Computed properties of Cs4Bi2AsCl3 (Cm)

Cs4Bi2AsCl3 was built from Cs4P3Cl3 (Cm; itself made from Cs2Se3 by substitution) by replacing P by As, then replacing 66.7% of the As by Bi in an ordered pattern.

Method
VASP relaxed the cell in r2SCAN, with PBE PAW potentials (Cl, As, Cs_sv, Bi_d), a 450 eV cutoff, Gaussian smearing of 0.1 eV. That geometry also served for the hybrid HSE06@PBE (GPAW).

Computing times, on virtual CPUs of a shared server
Method | k-points | One run
r2SCAN (VASP) | 5×5×4 | not given
r2SCAN (GPAW) | 5×5×4 | 14 min on 8 CPUs
SCAN (VASP) | 5×5×4 | not given
HSE06@PBE (GPAW) | 3×3×2 | 3 min on 4 CPUs
One run is the wall time to compute the 10-atom cell from scratch, at fixed geometry with those k-points, plus any analysis of its bands, orbitals and charges, which differs between methods.

An atom moved by 1.1 Å as the cell relaxed, so its bonds may not be those that it was built with. The cell's proportions changed by 29% as it relaxed. A machine-learned potential finds that this structure, once disturbed, distorts and gains at least 86 meV per atom. Spin-orbit coupling is left out of the properties listed below, though the crystal holds Bi.

Properties
Property | r2SCAN | HSE06@PBE
Band gap (eV) | 0.24 | 0.53
Formation energy (eV/atom) | −1.215 | n/a
Volume per atom (Å³) | 48.98 | n/a

The r2SCAN gap is so narrow that the bands may be crossed or inverted. Local-orbital optB88-vdW in the program CP2K has no result, as its relaxation didn't settle in 14 steps.

Stability
At 0 K, the machine-learned potential MACE-MPA-0 finds it unstable against strain.

Structure
The crystal is monoclinic (Cm). Its primitive cell in JSON:
{"lattice_angstrom": [[5.7503, -4.9718, 1.4979], [5.7503, 4.9718, 1.4979], [2.4125, 0.0, 9.1939]], "species": ["Bi", "Bi", "As", "Cl", "Cl", "Cl", "Cs", "Cs", "Cs", "Cs"], "fractional": [[0.9141, 0.5855, 0.6263], [0.5855, 0.9141, 0.6263], [0.746, 0.746, 0.8407], [0.0165, 0.4909, 0.1838], [0.4909, 0.0165, 0.1838], [0.2427, 0.2427, 0.686], [0.3961, 0.3961, 0.8967], [0.5426, 0.5426, 0.3362], [0.0997, 0.0997, 0.4634], [0.9659, 0.9659, 0.0588]]}